Relaxed structures: TaWS2Se2

In TaWS2Se2, one S atom in 8 (next to 3 Ta) was replaced by P, As or Sb. All runs used one cell of 24 atoms, in which the atoms and the lattice relaxed.

P substituting for S (next to 3 Ta) in TaWS2Se2 (P3m1), 1 in 8, relaxed in PBE+D3(BJ) (VASP):
{"group": "P3m1", "cell": {"a": 6.584, "c": 12.367}, "sites": [["P", "1a", 0, 0, 0.1124], ["S", "1c", "2/3", "1/3", 0.8829], ["S", "3d", 0.1661, 0.3322, 0.8829], ["S", "3d", 0.5005, 0.001, 0.1141], ["Se", "1a", 0, 0, 0.3819], ["Se", "1c", "2/3", "1/3", 0.6239], ["Se", "3d", 0.1669, 0.3339, 0.6237], ["Se", "3d", 0.5001, 0.0002, 0.3807], ["Ta", "1c", "2/3", "1/3", 0.2392], ["Ta", "3d", 0.1649, 0.3299, 0.2375], ["W", "1a", 0, 0, 0.7602], ["W", "3d", 0.5, 0.0001, 0.761]]}

As substituting for S (next to 3 Ta) in TaWS2Se2 (P3m1), 1 in 8, relaxed in PBE+D3(BJ) (VASP):
{"group": "P3m1", "cell": {"a": 6.582, "c": 12.434}, "sites": [["As", "1a", 0, 0, 0.0991], ["S", "1c", "2/3", "1/3", 0.8819], ["S", "3d", 0.0007, 0.5004, 0.117], ["S", "3d", 0.1661, 0.3321, 0.8815], ["Se", "1a", 0, 0, 0.3825], ["Se", "1c", "2/3", "1/3", 0.6239], ["Se", "3d", 0.0003, 0.5001, 0.3817], ["Se", "3d", 0.167, 0.3339, 0.6236], ["Ta", "1c", "2/3", "1/3", 0.2399], ["Ta", "3d", 0.1647, 0.3294, 0.2403], ["W", "1a", 0, 0, 0.7594], ["W", "3d", 0.5001, 0.0002, 0.7603]]}

Sb substituting for S (next to 3 Ta) in TaWS2Se2 (P3m1), 1 in 8, relaxed in PBE+D3(BJ) (VASP):
{"group": "P3m1", "cell": {"a": 6.536, "c": 12.737}, "sites": [["S", "1c", "2/3", "1/3", 0.8759], ["S", "3d", 0.0003, 0.5001, 0.124], ["S", "3d", 0.1668, 0.3336, 0.8746], ["Sb", "1a", 0, 0, 0.0787], ["Se", "1a", 0, 0, 0.3885], ["Se", "1c", "2/3", "1/3", 0.6217], ["Se", "3d", 0.0011, 0.5006, 0.3855], ["Se", "3d", 0.1668, 0.3336, 0.6216], ["Ta", "1c", "2/3", "1/3", 0.2442], ["Ta", "3d", 0.164, 0.3281, 0.2506], ["W", "1a", 0, 0, 0.7551], ["W", "3d", 0.5004, 0.0008, 0.7556]]}
